Triclinic Cd2SnPbPAs3 from first principles

This crystal was derived from Cd2Sn2PSb3 (C2) by replacing 50% of the Sn by Pb in an ordered pattern, then replacing Sb by As.

We optimised the atoms and lattice with plane-wave PBEsol in our DFT code. For comparison we relaxed it with the hybrid HSE06 (our DFT code) and the machine-learned potential PET-OMAD-S.

Computing times, on virtual CPUs of a shared AMD EPYC server
Method | k-points | One run
PBEsol (our DFT code) | 6×6×6 | 2.7 min on 1 CPU
r2SCAN (our DFT code) | 6×6×6 | 76 s on 2 CPUs
r2SCAN-L (VASP) | 6×6×6 | not given
HSEsol+SOC (our DFT code) | 6×6×6 | 8.3 min on 16 CPUs
HSE06 (our DFT code) | 6×6×6 | 1.9 min on 8 CPUs
PET-OMAD-S | n/a | under 1 s on 1 CPU
One run is the wall time to compute the 8-atom cell from scratch, at fixed geometry with those k-points, plus any analysis of its bands, orbitals and charges, which differs between methods.

The formation energy's elemental references include orthorhombic P.

{"space_group": "P1 (No. 1)", "abc_angstrom": [6.062, 6.101, 7.398], "angles": [114.29, 113.88, 90.09], "sites": [["P", "1a", 0.4963, 0.77, 0.0054], ["Cd", "1a", 0.1423, 0.8941, 0.7615], ["Cd", "1a", 0.8579, 0.1336, 0.2409], ["Pb", "1a", 0.6233, 0.399, 0.7495], ["Sn", "1a", 0.3768, 0.6496, 0.2485], ["As", "1a", 0.0094, 0.269, 0.0065], ["As", "1a", 0.2372, 0.013, 0.4934], ["As", "1a", 0.7569, 0.5291, 0.4943]]}

Cd has 3 As at 2.63 to 2.65 and 1 P at 2.54 Å; Sn has 3 As at 2.62 to 2.63 and 1 P at 2.54 Å.

Property | PBEsol | HSE06 | PET-OMAD-S
Formation energy (eV/atom) | −0.003 | −0.109 | 0.012
Volume per atom (Å³) | 27.92 | 28.38 | 27.92
Bulk modulus (GPa) | 54 | 54 | 53
Shear modulus (GPa) | 23 | 26 | 23
Debye temperature from elasticity (K) | 214 | 229 | 215
Highest TO phonon at Γ (cm⁻¹) | 306 | 317 | 306

It has no band gap in PBEsol. It has none in HSE06 either.

At 0 K, PBEsol finds no imaginary vibration at the zone centre.